Relaxed structures: Sc3GaAl4N8

One point defect at a time was put into Sc3GaAl4N8: N vacancy (site 2 of 8); Sc interstitial; Cu interstitial. The perfect cell has 32 atoms. Its lattice was held, and the atoms relaxed.

Sc3GaAl4N8 (Cm), relaxed in r2SCAN:
{"group": "Cm", "cell": {"a": 21.132, "b": 3.266, "c": 5.726, "beta": 105.57}, "sites": [["Al", "2a", 0.1287, 0.5, 0.287], ["Al", "2a", 0.2525, 0.5, 0.0903], ["Al", "2a", 0.372, 0, 0.0384], ["Al", "2a", 0.4995, 0, 0.8389], ["Ga", "2a", 0.2482, 0, 0.5809], ["N", "2a", 0.0221, 0, 0.7015], ["N", "2a", 0.0362, 0.5, 0.1744], ["N", "2a", 0.151, 0, 0.4678], ["N", "2a", 0.1602, 0.5, 0.0113], ["N", "2a", 0.2762, 0.5, 0.4406], ["N", "2a", 0.2771, 0, 0.9485], ["N", "2a", 0.3991, 0.5, 0.2129], ["N", "2a", 0.4072, 0, 0.7715], ["Sc", "2a", 0.003, 0, 0.3205], ["Sc", "2a", 0.1274, 0, 0.8016], ["Sc", "2a", 0.3795, 0.5, 0.5536]]}

Sc3GaAl4N8 (Cm), relaxed in PBEsol:
{"group": "Cm", "cell": {"a": 21.02, "b": 3.266, "c": 5.73, "beta": 105.66}, "sites": [["Al", "2a", 0.0002, 0.5, 0.1612], ["Al", "2a", 0.1276, 0.5, 0.9612], ["Al", "2a", 0.2472, 0, 0.9097], ["Al", "2a", 0.3712, 0, 0.7124], ["Ga", "2a", 0.2516, 0.5, 0.4184], ["N", "2a", 0.0932, 0.5, 0.2308], ["N", "2a", 0.1007, 0, 0.7857], ["N", "2a", 0.2231, 0.5, 0.0522], ["N", "2a", 0.2239, 0, 0.5591], ["N", "2a", 0.3404, 0, 0.9902], ["N", "2a", 0.3494, 0.5, 0.5311], ["N", "2a", 0.4645, 0, 0.8248], ["N", "2a", 0.4776, 0.5, 0.2994], ["Sc", "2a", 0.1203, 0, 0.4469], ["Sc", "2a", 0.3725, 0.5, 0.1986], ["Sc", "2a", 0.4967, 0.5, 0.6783]]}

Sc3GaAl4N8 (Cm), relaxed in r2SCAN+rVV10:
{"group": "Cm", "cell": {"a": 21.071, "b": 3.262, "c": 5.721, "beta": 105.6}, "sites": [["Al", "2a", 0.1288, 0.5, 0.2872], ["Al", "2a", 0.2527, 0.5, 0.0905], ["Al", "2a", 0.372, 0, 0.0385], ["Al", "2a", 0.4996, 0, 0.8388], ["Ga", "2a", 0.2483, 0, 0.5812], ["N", "2a", 0.022, 0, 0.7013], ["N", "2a", 0.0362, 0.5, 0.1742], ["N", "2a", 0.1509, 0, 0.4679], ["N", "2a", 0.1602, 0.5, 0.0114], ["N", "2a", 0.2761, 0.5, 0.4407], ["N", "2a", 0.277, 0, 0.9483], ["N", "2a", 0.399, 0.5, 0.2128], ["N", "2a", 0.4071, 0, 0.7715], ["Sc", "2a", 0.0031, 0, 0.3206], ["Sc", "2a", 0.1275, 0, 0.8017], ["Sc", "2a", 0.3797, 0.5, 0.5536]]}

A neutral N vacancy (site 2 of 8) in Sc3GaAl4N8 (Cm), 32-atom cell, spin-polarized, relaxed in r2SCAN:
31
Lattice="0 6.5321 0 1.4855 -3.2661 -5.5298 -10.5654 1.633 0.0984" pbc="T T T"
N -4.442 0.002 -5.196
N -4.452 3.263 -5.196
Al -9.308 0.002 -4.531
Al -9.307 3.264 -4.529
Sc -1.504 0 -4.395
Sc -1.474 3.266 -4.376
N -7.442 0 -4.252
N -7.442 3.268 -4.249
N 0.58 0 -3.865
N 0.628 3.266 -3.8
Ga -4.406 -0.005 -3.161
Ga -4.407 3.271 -3.163
Sc -7.199 1.633 -3.004
Sc -7.275 4.9 -2.989
N -2.52 -0.004 -2.556
N -2.52 3.27 -2.555
N -5.185 1.633 -2.382
N -5.246 4.899 -2.384
Sc 0.452 0.001 -1.759
Al -2.305 1.631 -1.558
Sc -10.099 4.898 -1.591
Al -2.294 4.9 -1.554
N -8.086 1.634 -1.137
N -0.525 1.631 -0.946
N -0.519 4.901 -0.943
Al -5.196 1.628 -0.454
Al -5.199 4.903 -0.447
Al -7.78 3.235 -0.196
Al -7.785 6.564 -0.196
N -3.368 1.623 -0.011
N -3.369 4.909 -0.018

A neutral N vacancy (site 2 of 8) in Sc3GaAl4N8 (Cm), 32-atom cell, spin-polarized, relaxed in PBEsol:
31
Lattice="0 6.5326 0 1.4863 -3.2663 -5.5341 -10.5091 1.6332 0.1151" pbc="T T T"
N -4.407 0.004 -5.187
N -4.417 3.261 -5.187
Al -9.258 0.002 -4.516
Al -9.257 3.264 -4.513
Sc -1.492 -0.001 -4.392
Sc -1.459 3.267 -4.373
N -7.388 -0.002 -4.231
N -7.388 3.269 -4.227
N 0.576 0 -3.86
N 0.626 3.267 -3.794
Ga -4.383 -0.006 -3.16
Ga -4.383 3.272 -3.162
Sc -7.16 1.633 -2.993
Sc -7.235 4.9 -2.985
N -2.495 -0.005 -2.558
N -2.493 3.271 -2.557
N -5.152 1.633 -2.376
N -5.216 4.899 -2.378
Sc 0.451 0.001 -1.765
Sc 0.453 3.265 -1.698
Al -2.294 1.631 -1.558
Al -2.279 4.901 -1.554
N -8.041 1.634 -1.132
N -0.509 1.63 -0.949
N -0.499 4.902 -0.946
Al -5.176 1.629 -0.446
Al -5.17 4.903 -0.439
Al -7.746 3.248 -0.192
Al -7.752 6.552 -0.192
N -3.341 1.622 0.003
N -3.337 4.91 -0.003

A neutral N vacancy (site 2 of 8) in Sc3GaAl4N8 (Cm), 32-atom cell, spin-polarized, relaxed in r2SCAN+rVV10:
31
Lattice="0 6.5243 0 1.4843 -3.2622 -5.5254 -10.5351 1.6311 0.1043" pbc="T T T"
N -4.424 0.003 -5.187
N -4.434 3.258 -5.187
Al -9.281 0.002 -4.521
Al -9.279 3.26 -4.519
Sc -1.5 0 -4.39
Sc -1.468 3.262 -4.369
N -7.415 -0.001 -4.245
N -7.416 3.264 -4.242
N 0.582 0 -3.859
N 0.631 3.262 -3.794
Ga -4.393 -0.005 -3.157
Ga -4.395 3.267 -3.16
Sc -7.18 1.631 -2.998
Sc -7.256 4.894 -2.983
N -2.509 -0.005 -2.552
N -2.511 3.266 -2.551
N -5.168 1.63 -2.377
N -5.23 4.893 -2.379
Sc 0.45 0.001 -1.758
Al -2.299 1.63 -1.556
Sc -10.068 4.892 -1.581
Al -2.288 4.894 -1.553
N -8.061 1.632 -1.131
N -0.523 1.63 -0.944
N -0.516 4.895 -0.941
Al -5.183 1.626 -0.452
Al -5.184 4.897 -0.445
Al -7.757 3.234 -0.193
Al -7.763 6.554 -0.193
N -3.357 1.62 -0.009
N -3.357 4.904 -0.016

A neutral Sc interstitial in Sc3GaAl4N8 (Cm), 32-atom cell, relaxed in r2SCAN:
33
Lattice="0 6.5321 0 1.4855 -3.2661 -5.5298 -10.5654 1.633 0.0984" pbc="T T T"
N -4.46 0.011 -5.381
N -4.354 3.282 -5.273
Al -9.257 -0.047 -4.604
Al -9.227 3.288 -4.586
Sc -1.206 0.013 -4.444
Sc -1.449 3.263 -4.433
N -7.456 -0.051 -4.292
N -7.405 3.268 -4.247
N 0.796 -0.01 -3.868
N 0.617 3.247 -3.924
Sc -4.114 0.001 -3.341
Ga -4.334 3.269 -3.197
Sc -7.476 1.604 -3.087
Sc -7.277 4.882 -3.033
N -2.197 -0.004 -2.588
N -2.416 3.274 -2.589
N -5.082 4.887 -2.369
N -5.015 1.662 -2.336
Sc 0.318 0.006 -1.792
Ga -6.057 0.08 -1.796
Sc 0.394 3.248 -1.819
Al -2.241 1.656 -1.594
Al -2.207 4.88 -1.587
N -8.27 1.663 -1.124
N -8.217 4.854 -1.133
N -0.518 1.662 -0.962
N -0.475 4.862 -0.951
Al -5.057 4.788 -0.454
Al -5.026 1.789 -0.43
Al -7.848 3.249 -0.237
Al -7.9 6.532 -0.245
N -3.252 1.676 -0.011
N -3.268 4.867 -0.041

A neutral Sc interstitial in Sc3GaAl4N8 (Cm), 32-atom cell, relaxed in PBEsol:
33
Lattice="0 6.5326 0 1.4863 -3.2663 -5.5341 -10.5091 1.6332 0.1151" pbc="T T T"
N -4.423 0.011 -5.369
N -4.329 3.287 -5.265
Al -9.207 -0.054 -4.594
Al -9.177 3.294 -4.573
Sc -1.184 0.017 -4.45
Sc -1.431 3.26 -4.427
N -7.399 -0.055 -4.265
N -7.352 3.269 -4.218
N 0.808 -0.011 -3.864
N 0.622 3.247 -3.914
Sc -4.078 -0.009 -3.338
Ga -4.316 3.271 -3.201
Sc -7.474 1.607 -3.084
Sc -7.246 4.877 -3.017
N -2.168 -0.008 -2.604
N -2.396 3.277 -2.595
N -5.054 4.9 -2.367
N -4.934 1.642 -2.323
Sc 0.305 0.005 -1.8
Ga -6.041 0.099 -1.804
Sc 0.39 3.248 -1.821
Al -2.245 1.654 -1.605
Al -2.201 4.878 -1.593
N -8.231 1.66 -1.115
N -8.169 4.86 -1.12
N -0.509 1.661 -0.971
N -0.462 4.863 -0.955
Al -4.992 1.782 -0.408
Al -5.038 4.801 -0.442
Al -7.807 3.248 -0.225
Al -7.863 6.535 -0.223
N -3.212 1.671 0.011
N -3.241 4.872 -0.032

A neutral Sc interstitial in Sc3GaAl4N8 (Cm), 32-atom cell, relaxed in r2SCAN+rVV10:
33
Lattice="0 6.5243 0 1.4843 -3.2622 -5.5254 -10.5351 1.6311 0.1043" pbc="T T T"
N -4.444 0.011 -5.374
N -4.336 3.277 -5.262
Al -9.224 -0.045 -4.592
Al -9.197 3.282 -4.576
Sc -1.199 0.011 -4.442
Sc -1.441 3.26 -4.43
N -7.424 -0.048 -4.277
N -7.376 3.264 -4.236
N 0.799 -0.009 -3.864
N 0.625 3.244 -3.918
Sc -4.103 0.002 -3.339
Ga -4.323 3.266 -3.195
Sc -7.444 1.606 -3.073
Sc -7.266 4.875 -3.024
N -2.189 -0.003 -2.588
N -2.408 3.269 -2.587
N -5.065 4.88 -2.364
N -5.013 1.662 -2.338
Sc 0.317 0.006 -1.793
Ga -6.039 0.07 -1.79
Sc 0.39 3.245 -1.818
Al -2.234 1.653 -1.595
Al -2.203 4.874 -1.588
N -8.244 1.662 -1.116
N -8.196 4.848 -1.123
N -0.514 1.659 -0.959
N -0.473 4.858 -0.949
Al -5.015 1.786 -0.428
Al -5.042 4.781 -0.449
Al -7.826 3.247 -0.231
Al -7.877 6.524 -0.24
N -3.243 1.672 -0.014
N -3.255 4.862 -0.04

A neutral Cu interstitial in Sc3GaAl4N8 (Cm), 32-atom cell, relaxed in r2SCAN:
33
Lattice="0 6.5321 0 1.4855 -3.2661 -5.5298 -10.5654 1.633 0.0984" pbc="T T T"
N -4.452 3.23 -5.217
Al -9.285 -0.004 -4.483
Al -9.286 3.225 -4.464
Sc -1.495 3.24 -4.399
Sc -1.54 -0.029 -4.3
N -7.43 -0.006 -4.157
Cu -5.029 1.135 -4.232
N -7.441 3.243 -4.093
N 0.55 3.248 -3.915
N 0.567 -0.027 -3.814
Ga -4.295 3.263 -3.121
Sc -7.116 4.894 -2.953
Sc -7.295 1.61 -2.888
Ga -4.012 -0.172 -2.841
N -2.431 3.221 -2.501
N -5.169 1.599 -2.372
N -5.071 4.873 -2.4
N -2.207 -0.062 -2.243
Sc 0.427 3.24 -1.809
Sc 0.26 -0.053 -1.733
Al -2.202 1.655 -1.418
Al -2.168 4.772 -1.402
N -8.285 1.538 -1.068
N -8.175 4.918 -1.14
N -0.433 1.668 -0.876
N -0.428 4.777 -0.849
Al -5.214 1.63 -0.465
Al -5.119 4.854 -0.548
Al -7.959 3.204 -0.27
N -6.075 3.261 -0.189
Al -7.876 6.494 -0.118
N -3.389 1.641 0.02
N -3.347 4.834 0.021

A neutral Cu interstitial in Sc3GaAl4N8 (Cm), 32-atom cell, relaxed in PBEsol:
33
Lattice="0 6.5326 0 1.4863 -3.2663 -5.5341 -10.5091 1.6332 0.1151" pbc="T T T"
N -4.395 -0.048 -5.238
N -4.392 3.214 -5.23
Al -9.232 -0.055 -4.498
Al -9.222 3.223 -4.49
Sc -1.429 -0.053 -4.374
Sc -1.457 3.22 -4.378
Cu -5.074 1.576 -4.252
N -7.39 -0.051 -4.132
N -7.38 3.222 -4.123
N 0.59 3.216 -3.868
N 0.632 -0.048 -3.84
Ga -4.238 -0.126 -2.985
Ga -4.257 3.295 -2.991
Sc -7.179 4.853 -2.952
Sc -7.317 1.585 -2.922
N -2.368 -0.059 -2.494
N -2.394 3.224 -2.501
N -5.13 4.855 -2.367
N -5.195 1.585 -2.291
Sc 0.363 -0.042 -1.76
Sc 0.415 3.208 -1.776
Al -2.233 1.59 -1.501
Al -2.167 4.841 -1.499
N -8.088 4.85 -1.076
N -8.153 1.583 -1.032
N -0.47 1.598 -0.911
N -0.419 4.835 -0.907
Al -5.06 4.847 -0.508
Al -5.176 1.585 -0.406
Al -7.813 3.194 -0.137
Al -7.816 6.504 -0.134
N -3.335 1.589 0.008
N -3.274 4.845 -0.006

A neutral Cu interstitial in Sc3GaAl4N8 (Cm), 32-atom cell, relaxed in r2SCAN+rVV10:
33
Lattice="0 6.5243 0 1.4843 -3.2622 -5.5254 -10.5351 1.6311 0.1043" pbc="T T T"
N -4.433 3.225 -5.208
Al -9.256 -0.002 -4.473
Al -9.256 3.221 -4.454
Sc -1.49 3.236 -4.396
Sc -1.534 -0.029 -4.293
Cu -5.019 1.138 -4.228
N -7.402 -0.002 -4.148
N -7.413 3.238 -4.083
N 0.553 3.245 -3.913
N 0.57 -0.026 -3.808
Ga -4.283 3.257 -3.116
Sc -7.275 1.608 -2.877
Sc -7.095 4.889 -2.947
Ga -4.001 -0.171 -2.841
N -2.42 3.216 -2.498
N -5.149 1.593 -2.365
N -5.056 4.866 -2.398
N -2.197 -0.061 -2.238
Sc 0.425 3.237 -1.812
Sc 0.256 -0.053 -1.732
Al -2.196 1.654 -1.416
Al -2.162 4.766 -1.4
N -8.262 1.535 -1.06
N -8.149 4.913 -1.135
N -0.428 1.668 -0.874
N -0.424 4.77 -0.847
Al -5.2 1.627 -0.459
Al -5.105 4.849 -0.546
Al -7.94 3.2 -0.268
N -6.058 3.257 -0.185
Al -7.854 6.486 -0.113
N -3.378 1.639 0.023
N -3.337 4.827 0.023
